Relaxed structures: Mg2Ge4Te2SSe3

In Mg2Ge4Te2SSe3, every Ge atom was replaced by Cd or Sn. Each began in the structure of Mg2Ge4Te2SSe3, and the atoms and the lattice relaxed within its symmetry.

Mg2Cd4Te2SSe3 (Cm), held on the lattice of Mg2Ge4Te2SSe3, relaxed in PBEsol (our DFT code):
{"group": "Cm", "cell": {"a": 20.598, "b": 3.997, "c": 6.972, "beta": 108.95}, "sites": [["Cd", "2a", 0.1639, 0.5, 0.9928], ["Cd", "2a", 0.1662, 0, 0.5057], ["Cd", "2a", 0.3352, 0, 0.9821], ["Cd", "2a", 0.3436, 0.5, 0.5273], ["Mg", "2a", 0.0001, 0, 0.0356], ["Mg", "2a", 0.4863, 0, 0.4502], ["S", "2a", 0.4188, 0.5, 0.2461], ["Se", "2a", 0.0795, 0.5, 0.2531], ["Se", "2a", 0.2521, 0.5, 0.748], ["Se", "2a", 0.4247, 0, 0.7644], ["Te", "2a", 0.0751, 0, 0.7406], ["Te", "2a", 0.2545, 0, 0.2541]]}

Mg2Cd4Te2SSe3 (Cm), held on the lattice of Mg2Ge4Te2SSe3, relaxed in r2SCAN (VASP) (doubtful: this method may have relaxed the cell to another structure than the given one):
{"group": "Cm", "cell": {"a": 20.754, "b": 4.015, "c": 7.24, "beta": 107.11}, "sites": [["Cd", "2a", 0.1589, 0, 0.4903], ["Cd", "2a", 0.1628, 0.5, 0.0127], ["Cd", "2a", 0.3185, 0, 0.9299], ["Cd", "2a", 0.3478, 0.5, 0.5086], ["Mg", "2a", 0.4917, 0.5, 0.0418], ["Mg", "2a", 0.495, 0, 0.4775], ["S", "2a", 0.4323, 0.5, 0.3105], ["Se", "2a", 0.0785, 0.5, 0.2526], ["Se", "2a", 0.2501, 0.5, 0.6844], ["Se", "2a", 0.4248, 0, 0.8063], ["Te", "2a", 0.0803, 0, 0.7607], ["Te", "2a", 0.2593, 0, 0.2246]]}
